Crystal record: Fe7Co (I4/mmm)

Fe7Co was derived from Fe7Ni (I4/mmm) by replacing Ni by Co.

PBEsol: plane-wave DFT (VASP), gave the structure
HSE06: hybrid DFT (our DFT code), at the PBEsol geometry

Computing times, on virtual CPUs of a shared AMD EPYC server
Method | k-points | One run
PBEsol (VASP) | 9×9×9 | not given
r2SCAN (our DFT code) | 9×9×9 | 74 s on 1 CPU
HSE06 (our DFT code) | 7×7×7 | 82 s on 12 CPUs
HSE12s (our DFT code) | 7×7×7 | 90 s on 12 CPUs
RPA@PBEsol (VASP) | n/a | not given
PBEsol+DMFT (w2dynamics) | 10×10×10 | not given
One run is the wall time to compute the 8-atom cell from scratch, at fixed geometry with those k-points, plus any analysis of its bands, orbitals and charges, which differs between methods. The RPA's time for a cell covers about twenty starts of its program, on the primitive cell and several k-meshes, which count as one run. DMFT's k-points and times are for primitive cells, which can have fewer atoms, and one run covers its bands and all the iterations of its loop.

The anisotropy is the energy with the spins across an axis, as a mean over such directions, less that with them along it. Here that axis is the crystal's main axis of symmetry. It is the spin-orbit part alone, with no dipolar or shape energy, for a perfectly ordered crystal at 0 K, from the magnetic force theorem on a finer k-mesh than the one listed (in the first method, 17×17×17). In tests on 17 metals, PBEsol gave the measured sign for 16, but came within a factor of two for only 10. HSE06 tends to make a metal's bands too wide and its moments too large, so a GGA is often nearer to measurement. Bulk Fe7Co was computed with parallel spins. At its relaxed geometry under PBEsol, the lower of two antiparallel starts ends about 95 meV per magnetic atom higher, and no other order was tried.

Formation energy (eV/atom): PBEsol gives −0.003
Spin moment per atom (μB): PBEsol gives 2.23, HSE06 gives 2.63
Volume per atom (Å³): PBEsol gives 10.93
Magnetocrystalline anisotropy (positive for an easy axis), in meV/atom: PBEsol gives −0.005

It has no band gap in PBEsol, and the states at the Fermi level are mainly Fe d. It has none in HSE06 or HSE12s either. Dynamical mean-field theory (PBEsol+DMFT in w2dynamics; U = 7.3 eV and J = 0.88 eV on Co d; U = 6.6 eV and J = 0.82 eV on Fe d) describes the paramagnet at 600 K. Such results depend on U and J. The paramagnet is a bad metal, in which d electrons of Fe scatter too strongly to form quasiparticles, so it has no mass enhancement. It has unscreened d moments of up to 1.8 μB.

At 0 K, PBEsol in our DFT code finds no imaginary vibration at the zone centre. The RPA's numerical error is about 5 meV per atom in a crystal with a clear gap and 15 in one without (40 in a magnetic metal), or at times three times that, so it doesn't resolve smaller differences. Its formation energies count from magnetic elements whose own energies can be 0.1 to 0.2 eV per atom off. In RPA@PBEsol (VASP), at the PBEsol geometry and so with some strain energy, this crystal's formation energy from the elements is −0.010 eV/atom.

The crystal is tetragonal (I4/mmm). Its primitive cell in JSON:
{"lattice_angstrom": [[-3.9533, 0.0, 0.0], [0.0, 3.9533, 0.0], [1.9767, -1.9767, -5.5954]], "species": ["Fe", "Fe", "Fe", "Fe", "Fe", "Fe", "Fe", "Co"], "fractional": [[0.0, 0.0, 0.0], [0.7506, 0.7506, 0.5012], [0.2494, 0.2494, 0.4988], [0.8753, 0.3753, 0.7506], [0.1247, 0.6247, 0.2494], [0.3753, 0.8753, 0.7506], [0.6247, 0.1247, 0.2494], [0.5, 0.5, 0.0]]}